Relaxed structures: TlInSe

The outermost plane of Tl on both faces of a (100) film of TlInSe was replaced by K, Ag or Cs. The film has 12 atoms in its cell. They relaxed, at the in-plane lattice that an earlier step gave it.

A (100) film of TlInSe, about 11 Å thick (on the ordered crystal's own axes), relaxed in PBEsol (GPAW):
12
Lattice="7.5951 0 0 0 4.1945 0 0 0 21.7973" pbc="T T F"
Tl 5.208 0 6.523
In 0.931 2.097 6.663
Se 3.578 2.097 8.085
Se 7.556 0 8.438
In 2.549 0 9.718
Tl 6.015 2.097 9.995
Tl 1.198 2.097 11.802
In 4.664 0 12.08
Se 7.252 0 13.359
Se 3.635 2.097 13.712
In 6.281 2.097 15.135
Tl 2.004 0 15.274

A (100) film of TlInSe, about 11 Å thick (on the ordered crystal's own axes), with K for the outermost Tl, relaxed in PBEsol (GPAW):
12
Lattice="7.5951 0 0 0 4.1945 0 0 0 21.8173" pbc="T T F"
K 5.163 0 6.472
In 1.002 2.097 6.72
Se 3.532 2.097 8.15
Se 7.588 0 8.421
In 2.534 0 9.774
Tl 6.036 2.097 10.011
Tl 1.176 2.097 11.806
In 4.678 0 12.044
Se 7.219 0 13.396
Se 3.68 2.097 13.667
In 6.211 2.097 15.097
K 2.05 0 15.346

A (100) film of TlInSe, about 11 Å thick (on the ordered crystal's own axes), with Ag for the outermost Tl, relaxed in PBEsol (GPAW):
12
Lattice="7.5951 0 0 0 4.1945 0 0 0 21.8173" pbc="T T F"
In 0.955 2.097 6.417
Ag 5.042 0 7.968
Se 3.478 2.097 8.035
Se 0.01 0 8.242
In 2.489 0 9.798
Tl 6.143 2.097 9.937
Tl 1.069 2.097 11.88
In 4.723 0 12.02
Se 7.203 0 13.576
Ag 2.17 0 13.849
Se 3.735 2.097 13.782
In 6.257 2.097 15.401

A (100) film of TlInSe, about 11 Å thick (on the ordered crystal's own axes), with Cs for the outermost Tl, relaxed in PBEsol (GPAW):
12
Lattice="7.5951 0 0 0 4.1945 0 0 0 21.8173" pbc="T T F"
Cs 4.848 0 6.077
In 1.289 2.097 6.55
Se 0.091 0 8.055
Se 3.565 2.097 8.383
Tl 6.191 2.097 9.797
In 2.432 0 9.876
In 4.78 0 11.941
Tl 1.021 2.097 12.02
Se 3.647 2.097 13.435
Se 7.121 0 13.762
In 5.924 2.097 15.268
Cs 2.365 0 15.741
